Relaxed structures: Pt3Se4Te2

In a sheet of Pt3Se4Te2, one Pt atom in 9 (next to 3 Se and 3 Te) was replaced by V, In or Bi. All runs used one cell of 27 atoms, in which the atoms and the in-plane lattice relaxed.

A sheet of Pt3Se4Te2, relaxed in HISS (our DFT code):
27
Lattice="8.5281 7.3932 0 -10.6664 3.69 0 0 0 15.7869" pbc="T T F"
Se -8.527 4.103 6.476
Se 1.427 4.107 6.476
Se 0.714 7.802 6.476
Se -1.425 1.641 6.595
Se -4.985 2.87 6.602
Se -2.137 5.336 6.595
Se -5.697 6.565 6.602
Se 4.256 6.569 6.602
Se -2.85 9.03 6.595
Pt 2.805 2.457 7.815
Pt -10.631 3.697 7.826
Pt -0.677 3.701 7.826
Pt 2.092 6.152 7.815
Pt -1.39 7.396 7.826
Pt 1.38 9.846 7.815
Pt -3.555 1.23 7.901
Pt -4.268 4.925 7.901
Pt 5.686 4.929 7.901
Se 0.718 2.055 9.068
Se 0.006 5.749 9.068
Se -0.707 9.443 9.068
Te -2.794 3.293 9.312
Te -6.459 4.502 9.278
Te 3.495 4.506 9.278
Te -3.507 6.987 9.312
Te 6.447 6.992 9.312
Te 2.782 8.201 9.278

A sheet of Pt3Se4Te2, relaxed in HSE06 (VASP):
27
Lattice="8.5667 7.4245 0 -10.7138 3.7047 0 0 0 15.7869" pbc="T T F"
Se -8.565 4.119 6.476
Se 1.434 4.124 6.476
Se 0.718 7.834 6.476
Se -1.431 1.648 6.593
Se -5.007 2.882 6.601
Se -2.146 5.358 6.593
Se -5.723 6.592 6.601
Se 4.275 6.597 6.601
Se -2.862 9.067 6.593
Pt 2.818 2.468 7.816
Pt -10.679 3.711 7.827
Pt -0.681 3.716 7.827
Pt 2.103 6.177 7.816
Pt -1.397 7.426 7.827
Pt 1.387 9.887 7.816
Pt -3.57 1.235 7.9
Pt -4.286 4.945 7.9
Pt 5.712 4.95 7.9
Se 0.721 2.063 9.07
Se 0.005 5.773 9.07
Se -0.71 9.483 9.07
Te -2.807 3.306 9.311
Te -6.485 4.521 9.278
Te 3.513 4.526 9.278
Te -3.522 7.016 9.311
Te 6.476 7.021 9.311
Te 2.797 8.235 9.278

V substituting for Pt (next to 3 Se and 3 Te) in a sheet of Pt3Se4Te2, 1 in 9, spin-polarized, relaxed in r2SCAN (our DFT code):
27
Lattice="8.5475 7.4264 0 -10.6967 3.7136 0 0 0 15.7869" pbc="T T F"
Se -5.009 2.806 6.468
Se -8.546 4.128 6.486
Se 1.443 4.114 6.477
Se -5.755 6.672 6.468
Se 0.721 7.858 6.477
Se -1.409 1.65 6.6
Se -2.14 5.364 6.6
Se 4.279 6.603 6.58
Se -2.843 9.085 6.6
V -4.443 4.92 7.583
Pt -7.146 2.486 7.837
Pt -0.681 3.723 7.85
Pt -7.858 6.174 7.837
Pt 2.105 6.184 7.828
Pt -1.397 7.431 7.85
Pt -3.549 1.236 7.909
Pt -10.649 3.723 7.871
Pt -4.983 8.672 7.909
Se 0.741 2.077 9.12
Se 0.011 5.779 9.106
Se -0.688 9.488 9.12
Te -2.849 3.356 9.342
Te 3.515 4.532 9.311
Te -3.545 6.965 9.342
Te 6.452 7.022 9.343
Te 2.8 8.241 9.311
Te -6.458 4.531 9.396

V substituting for Pt (next to 3 Se and 3 Te) in a sheet of Pt3Se4Te2, 1 in 9, spin-polarized, relaxed in PBEsol (our DFT code):
27
Lattice="8.513 7.4048 0 -10.6567 3.7065 0 0 0 15.7869" pbc="T T F"
Se -4.982 2.786 6.482
Se -8.514 4.12 6.511
Se 1.439 4.101 6.508
Se -5.731 6.672 6.482
Se 0.717 7.84 6.508
Se -1.4 1.645 6.627
Se -2.157 5.346 6.634
Se 4.264 6.585 6.605
Se -2.831 9.064 6.627
V -4.444 4.905 7.524
Pt -7.113 2.486 7.838
Pt -7.821 6.157 7.838
Pt 2.097 6.167 7.831
Pt -3.533 1.234 7.907
Pt -10.605 3.716 7.88
Pt -0.683 3.716 7.853
Pt -1.395 7.408 7.853
Pt -4.964 8.652 7.907
Se 0.74 2.072 9.109
Se 0.007 5.764 9.093
Se -0.686 9.464 9.109
Te -2.878 3.383 9.295
Te 3.505 4.519 9.302
Te -3.557 6.9 9.295
Te 6.426 7.002 9.335
Te 2.791 8.22 9.302
Te -6.386 4.53 9.363

V substituting for Pt (next to 3 Se and 3 Te) in a sheet of Pt3Se4Te2, 1 in 9, spin-polarized, relaxed in HISS (our DFT code):
27
Lattice="8.4237 7.3638 0 -10.5585 3.7016 0 0 0 15.7869" pbc="T T F"
Se -4.947 2.801 6.51
Se -8.435 4.111 6.491
Se 1.417 4.091 6.469
Se -2.042 5.345 6.541
Se -5.685 6.625 6.51
Se 0.703 7.795 6.469
Se -1.385 1.636 6.605
Se 4.211 6.551 6.577
Se -2.812 9.032 6.605
V -4.262 4.916 7.686
Pt 2.775 2.448 7.821
Pt -0.671 3.691 7.837
Pt 2.06 6.136 7.811
Pt -1.385 7.39 7.837
Pt 1.352 9.825 7.821
Pt -10.515 3.71 7.867
Pt 5.62 4.916 7.893
Pt 4.91 8.593 7.893
Se 0.708 2.058 9.116
Se -0.016 5.736 9.089
Se -0.713 9.419 9.116
Te 3.446 4.493 9.287
Te 6.339 6.962 9.338
Te 2.735 8.176 9.287
Te -2.784 3.281 9.382
Te -6.456 4.493 9.38
Te -3.498 6.984 9.382

V substituting for Pt (next to 3 Se and 3 Te) in a sheet of Pt3Se4Te2, 1 in 9, spin-polarized, relaxed in HSE06 (our DFT code):
27
Lattice="8.4636 7.4044 0 -10.6107 3.7244 0 0 0 15.7869" pbc="T T F"
Se -4.967 2.811 6.499
Se -8.471 4.137 6.496
Se 1.427 4.11 6.478
Se -5.712 6.672 6.499
Se 0.707 7.844 6.478
Se -1.393 1.646 6.607
Se -2.067 5.373 6.552
Se 4.231 6.588 6.58
Se -2.827 9.083 6.607
V -4.318 4.939 7.645
Pt 2.798 2.46 7.828
Pt -0.679 3.714 7.84
Pt 2.07 6.171 7.817
Pt -1.396 7.429 7.84
Pt 1.365 9.886 7.828
Pt -10.566 3.733 7.869
Pt 5.648 4.945 7.896
Pt 4.935 8.64 7.896
Se 0.713 2.07 9.118
Se -0.018 5.768 9.091
Se -0.715 9.473 9.118
Te 3.466 4.521 9.293
Te 6.372 7.001 9.341
Te 2.752 8.222 9.293
Te -2.817 3.318 9.365
Te -6.461 4.525 9.384
Te -3.527 7.001 9.365

In substituting for Pt (next to 3 Se and 3 Te) in a sheet of Pt3Se4Te2, 1 in 9, relaxed in r2SCAN (our DFT code):
27
Lattice="8.6999 7.4051 0 -10.8302 3.6372 0 0 0 15.7869" pbc="T T F"
Se -5.159 2.606 6.422
Se -5.95 6.704 6.422
Se -8.697 4.049 6.468
Se 1.431 4.097 6.452
Se -1.967 5.347 6.472
Se 0.722 7.772 6.452
Se -1.456 1.629 6.607
Se 4.347 6.565 6.593
Se -2.876 8.989 6.607
In -4.36 4.885 7.614
Pt 2.845 2.47 7.802
Pt 2.157 6.143 7.814
Pt 1.429 9.808 7.802
Pt -10.8 3.643 7.868
Pt -0.66 3.684 7.855
Pt 5.794 4.936 7.914
Pt -1.372 7.377 7.855
Pt 5.084 8.616 7.914
Se 0.771 2.055 9.115
Se 0.061 5.738 9.102
Se -0.65 9.421 9.115
Te 3.589 4.502 9.3
Te 2.875 8.199 9.3
Te -6.646 4.444 9.39
Te 6.604 7.001 9.388
Te -2.673 3.154 9.487
Te -3.438 7.12 9.487

In substituting for Pt (next to 3 Se and 3 Te) in a sheet of Pt3Se4Te2, 1 in 9, relaxed in PBEsol (our DFT code):
27
Lattice="8.6819 7.3673 0 -10.7995 3.6088 0 0 0 15.7869" pbc="T T F"
Se -5.154 2.569 6.426
Se -5.946 6.674 6.426
Se -8.68 4.018 6.489
Se 1.425 4.073 6.47
Se -1.945 5.317 6.485
Se 0.721 7.725 6.47
Se -1.453 1.617 6.629
Se 4.337 6.529 6.607
Se -2.865 8.935 6.629
In -4.345 4.854 7.602
Pt 2.84 2.456 7.797
Pt 2.155 6.108 7.81
Pt 1.432 9.753 7.797
Pt -10.77 3.615 7.876
Pt -0.654 3.663 7.858
Pt 5.782 4.908 7.907
Pt -1.362 7.333 7.858
Pt 5.075 8.572 7.907
Se 0.774 2.044 9.108
Se 0.07 5.706 9.089
Se -0.639 9.367 9.108
Te 3.587 4.478 9.286
Te 2.878 8.154 9.286
Te -6.62 4.415 9.372
Te 6.59 6.964 9.379
Te -2.659 3.129 9.473
Te -3.422 7.083 9.473

In substituting for Pt (next to 3 Se and 3 Te) in a sheet of Pt3Se4Te2, 1 in 9, relaxed in HSE06 (VASP):
27
Lattice="8.6682 7.3563 0 -10.7827 3.6037 0 0 0 15.7869" pbc="T T F"
Se -5.142 2.579 6.431
Se -5.928 6.653 6.431
Se -8.664 4.012 6.485
Se 1.423 4.066 6.462
Se -1.956 5.307 6.486
Se 0.719 7.715 6.462
Se -1.448 1.613 6.621
Se 4.324 6.518 6.595
Se -2.859 8.924 6.621
In -4.337 4.847 7.619
Pt 2.832 2.453 7.802
Pt 2.149 6.099 7.807
Pt 1.427 9.737 7.802
Pt -10.75 3.61 7.874
Pt -0.651 3.655 7.856
Pt 5.771 4.91 7.907
Pt -1.359 7.325 7.856
Pt 5.069 8.549 7.907
Se 0.772 2.043 9.111
Se 0.069 5.697 9.092
Se -0.638 9.351 9.111
Te 3.583 4.475 9.284
Te 2.876 8.139 9.284
Te -6.614 4.408 9.383
Te 6.583 6.954 9.379
Te -2.652 3.118 9.477
Te -3.417 7.08 9.477

Bi substituting for Pt (next to 3 Se and 3 Te) in a sheet of Pt3Se4Te2, 1 in 9, spin-polarized, relaxed in r2SCAN (our DFT code):
27
Lattice="8.6673 7.4993 0 -10.835 3.7368 0 0 0 15.7869" pbc="T T F"
Se -5.17 2.616 6.422
Se -1.861 5.468 6.412
Se -5.994 6.884 6.422
Se -8.682 4.152 6.489
Se 1.45 4.163 6.469
Se 0.727 7.911 6.469
Se -1.437 1.656 6.607
Se 4.33 6.662 6.595
Se -2.886 9.164 6.607
Bi -4.345 4.989 7.706
Pt 2.823 2.506 7.825
Pt -0.658 3.749 7.835
Pt 2.134 6.239 7.821
Pt -1.384 7.511 7.835
Pt 1.385 9.961 7.825
Pt -10.803 3.743 7.863
Pt 5.772 5.023 7.91
Pt 5.058 8.721 7.91
Se 0.732 2.087 9.104
Se 0.026 5.832 9.086
Se -0.712 9.571 9.104
Te 3.553 4.575 9.292
Te 6.544 7.09 9.343
Te 2.832 8.311 9.292
Te -6.769 4.521 9.436
Te -2.695 3.192 9.471
Te -3.482 7.271 9.471

Bi substituting for Pt (next to 3 Se and 3 Te) in a sheet of Pt3Se4Te2, 1 in 9, spin-polarized, relaxed in PBEsol (our DFT code):
27
Lattice="8.638 7.4715 0 -10.7975 3.7219 0 0 0 15.7869" pbc="T T F"
Se -5.16 2.581 6.433
Se -1.832 5.452 6.426
Se -5.989 6.878 6.433
Se -8.653 4.136 6.515
Se 1.445 4.15 6.489
Se 0.726 7.879 6.489
Se -1.431 1.648 6.631
Se 4.313 6.637 6.611
Se -2.875 9.131 6.631
Bi -4.329 4.97 7.688
Pt 2.815 2.496 7.824
Pt -0.656 3.736 7.836
Pt 2.126 6.215 7.817
Pt -1.378 7.482 7.836
Pt 1.382 9.923 7.824
Pt -10.765 3.728 7.871
Pt 5.752 5.003 7.903
Pt 5.04 8.689 7.903
Se 0.729 2.078 9.095
Se 0.026 5.81 9.07
Se -0.71 9.536 9.095
Te 3.543 4.559 9.277
Te 6.521 7.063 9.333
Te 2.826 8.28 9.277
Te -2.69 3.18 9.449
Te -6.739 4.505 9.416
Te -3.473 7.241 9.449

Bi substituting for Pt (next to 3 Se and 3 Te) in a sheet of Pt3Se4Te2, 1 in 9, spin-polarized, relaxed in HISS (our DFT code):
27
Lattice="8.5846 7.4257 0 -10.7309 3.6992 0 0 0 15.7869" pbc="T T F"
Se -5.117 2.606 6.441
Se -1.857 5.411 6.434
Se -5.926 6.803 6.441
Se -8.602 4.11 6.505
Se 1.435 4.12 6.479
Se 0.718 7.834 6.479
Se -1.419 1.637 6.622
Se 4.288 6.597 6.603
Se -2.855 9.077 6.622
Bi -4.303 4.939 7.72
Pt 2.794 2.479 7.822
Pt -0.649 3.711 7.835
Pt 2.112 6.177 7.81
Pt -1.368 7.439 7.835
Pt 1.369 9.863 7.822
Pt -10.697 3.706 7.868
Pt 5.717 4.974 7.904
Pt 5.011 8.634 7.904
Se 0.727 2.069 9.094
Se 0.028 5.775 9.073
Se -0.702 9.474 9.094
Te 3.518 4.532 9.273
Te 6.477 7.019 9.328
Te 2.805 8.226 9.273
Te -6.709 4.475 9.424
Te -2.666 3.153 9.458
Te -3.448 7.207 9.458

Bi substituting for Pt (next to 3 Se and 3 Te) in a sheet of Pt3Se4Te2, 1 in 9, spin-polarized, relaxed in HSE06 (VASP):
27
Lattice="8.6222 7.4545 0 -10.7765 3.7119 0 0 0 15.7869" pbc="T T F"
Se -5.143 2.606 6.434
Se -1.855 5.433 6.428
Se -5.958 6.835 6.434
Se -8.638 4.124 6.505
Se 1.442 4.137 6.478
Se 0.723 7.862 6.478
Se -1.426 1.644 6.621
Se 4.306 6.622 6.601
Se -2.866 9.11 6.621
Bi -4.321 4.957 7.714
Pt 2.807 2.489 7.823
Pt -0.652 3.725 7.836
Pt 2.123 6.2 7.812
Pt -1.374 7.466 7.836
Pt 1.378 9.9 7.823
Pt -10.743 3.718 7.869
Pt 5.742 4.993 7.903
Pt 5.033 8.668 7.903
Se 0.729 2.076 9.098
Se 0.028 5.796 9.076
Se -0.705 9.511 9.098
Te 3.536 4.549 9.274
Te 6.506 7.046 9.329
Te 2.821 8.259 9.274
Te -6.739 4.491 9.428
Te -2.674 3.161 9.461
Te -3.461 7.237 9.461
